Relaxed structures: VCu

In VCu, every Cu atom was replaced by Zn, Ag or Au. Each began in the structure of VCu, and the atoms and the lattice relaxed within its symmetry.

VCu (P21/m), relaxed in PBEsol (our DFT code):
{"group": "P2_1/m", "cell": {"a": 2.4, "b": 4.207, "c": 4.792, "beta": 94.17}, "sites": [["Cu", "2e", 0.4823, 0.75, 0.1395], ["V", "2e", 0.0904, 0.25, 0.3506]]}

VCu (P21/m), relaxed in optPBE-vdW (VASP):
{"group": "P2_1/m", "cell": {"a": 2.435, "b": 4.274, "c": 4.904, "beta": 94.47}, "sites": [["Cu", "2e", 0.4803, 0.75, 0.1378], ["V", "2e", 0.0985, 0.25, 0.3539]]}

VCu (P21/m), relaxed in r2SCAN (our DFT code):
{"group": "P2_1/m", "cell": {"a": 2.405, "b": 4.221, "c": 4.844, "beta": 94.42}, "sites": [["Cu", "2e", 0.476, 0.75, 0.1377], ["V", "2e", 0.0973, 0.25, 0.3525]]}

VCu (P21/m), relaxed in HSE06 (our DFT code):
{"group": "P2_1/m", "cell": {"a": 2.355, "b": 4.182, "c": 5.072, "beta": 97.07}, "sites": [["Cu", "2e", 0.4696, 0.75, 0.1279], ["V", "2e", 0.1383, 0.25, 0.3622]]}

VCu (P21/m), relaxed in vdW-DF (SIESTA):
{"group": "P2_1/m", "cell": {"a": 2.445, "b": 4.308, "c": 5.04, "beta": 95.44}, "sites": [["Cu", "2e", 0.4708, 0.75, 0.1328], ["V", "2e", 0.115, 0.25, 0.3593]]}

VZn (P21/m), relaxed in optPBE-vdW (VASP):
{"group": "P2_1/m", "cell": {"a": 2.632, "b": 4.313, "c": 4.892, "beta": 92.48}, "sites": [["V", "2e", 0.0647, 0.25, 0.3656], ["Zn", "2e", 0.4877, 0.75, 0.1457]]}

VZn (P21/m), relaxed in HSE06 (our DFT code):
{"group": "P2_1/m", "cell": {"a": 2.619, "b": 4.252, "c": 4.872, "beta": 92.11}, "sites": [["V", "2e", 0.0566, 0.25, 0.3665], ["Zn", "2e", 0.4856, 0.75, 0.1471]]}

VAg (started in Pmma), relaxed in optPBE-vdW (VASP):
{"group": "P2_1/m", "cell": {"a": 2.665, "b": 4.517, "c": 5.194, "beta": 90.03}, "sites": [["Ag", "2e", 0.4997, 0.25, 0.1515], ["V", "2e", 0.0001, 0.75, 0.3674]]}

VAu (Pmma), relaxed in optPBE-vdW (VASP):
{"group": "Pmma", "cell": {"a": 4.499, "b": 2.766, "c": 5.014}, "sites": [["Au", "2f", 0.25, 0.5, 0.1699], ["V", "2e", 0.25, 0, 0.6538]]}

VAu (Pmma), relaxed in r2SCAN (our DFT code):
{"group": "Pmma", "cell": {"a": 4.452, "b": 2.723, "c": 4.987}, "sites": [["Au", "2f", 0.25, 0.5, 0.168], ["V", "2e", 0.25, 0, 0.653]]}

VAu (Pmma), relaxed in vdW-DF (SIESTA):
{"group": "Pmma", "cell": {"a": 4.549, "b": 2.838, "c": 5.06}, "sites": [["Au", "2f", 0.25, 0.5, 0.1719], ["V", "2e", 0.25, 0, 0.6526]]}

VZn (P21/m), held on the lattice of VCu, relaxed in PBEsol (our DFT code):
{"group": "P2_1/m", "cell": {"a": 2.4, "b": 4.207, "c": 4.792, "beta": 94.16}, "sites": [["V", "2e", 0.0877, 0.25, 0.3673], ["Zn", "2e", 0.4749, 0.75, 0.1382]]}

VZn (P21/m), held on the lattice of VCu, relaxed in optPBE-vdW (VASP):
{"group": "P2_1/m", "cell": {"a": 2.434, "b": 4.273, "c": 4.907, "beta": 94.5}, "sites": [["V", "2e", 0.088, 0.25, 0.3689], ["Zn", "2e", 0.4755, 0.75, 0.1383]]}

VZn (P21/m), held on the lattice of VCu, relaxed in HSE06 (our DFT code):
{"group": "P2_1/m", "cell": {"a": 2.355, "b": 4.183, "c": 5.072, "beta": 97.1}, "sites": [["V", "2e", 0.1157, 0.25, 0.3802], ["Zn", "2e", 0.4285, 0.75, 0.1316]]}
